Computed properties of LaBiO3 (P-3m1)

This crystal was modelled from Y2O3 (P-3m1) by making a 2 + 2 superlattice of Y and Bi (0001) planes, then replacing Y by La.

Method
Structure relaxed by r2SCAN in the program VASP. Also run on that structure: the hybrid HSE06 (VASP). Relaxed separately: PBEsol (VASP).

Computing times, on virtual CPUs of a shared Intel Xeon server
Method | k-points | One run
r2SCAN (VASP) | 8×8×2 | not given
r2SCAN (GPAW) | 8×8×2 | 23 min on 6 CPUs
PBEsol (VASP) | 8×8×2 | not given
rMGGAC (VASP) | 8×8×2 | not given
rSCAN (VASP) | 8×8×2 | not given
DD-r2SCANH (VASP) | 5×5×1 | not given
HSE06 (VASP) | 5×5×1 | not given
HSE06+BSE (VASP) | 8×8×2 | not given
One run is the wall time to compute the 10-atom cell from scratch, at fixed geometry with those k-points, plus any analysis of its bands, orbitals and charges, which differs between methods. One run of DD-r2SCANH (VASP) leaves out the run for its permittivity. The time of a method with +BSE in its name includes its semilocal bands and screening, but not the run whose gap it borrows.

A machine-learned potential finds that this structure, once disturbed, distorts and gains at least 7 meV per atom. Spin-orbit coupling is left out of the properties listed below, though the crystal holds Bi.

Structure
data_LaBiO3
_symmetry_space_group_name_H-M 'P-3m1'
_symmetry_Int_Tables_number 164
_cell_length_a 3.905
_cell_length_b 3.905
_cell_length_c 12.019
_cell_angle_alpha 90
_cell_angle_beta 90
_cell_angle_gamma 120
loop_
_atom_site_label
_atom_site_fract_x
_atom_site_fract_y
_atom_site_fract_z
O1 0 0 0.2468
O2 0.6667 0.3333 0.0658
O3 0.3333 0.6667 0.4264
Bi1 0.3333 0.6667 0.1251
La1 0.6667 0.3333 0.3697

La has 7 O at 2.36 to 2.70 Å; Bi has 7 O at 2.30 to 2.69 Å.

Properties
Band gap (eV): r2SCAN gives 2.80, HSE06 gives 3.50, PBEsol gives 2.39
Formation energy (eV/atom): r2SCAN gives −2.492, PBEsol gives −2.381
Volume per atom (Å³): r2SCAN gives 15.87, PBEsol gives 15.55
Harmonic-mean electron mass (m_e): r2SCAN gives 0.856
Harmonic-mean hole mass (m_e): r2SCAN gives 1.87, PBEsol gives 1.85

In r2SCAN the gap is indirect; the valence edge is mainly O p; the conduction edge is mainly Bi p.

Stability
At 0 K, the machine-learned potential MACE-MPA-0 finds it unstable against strain.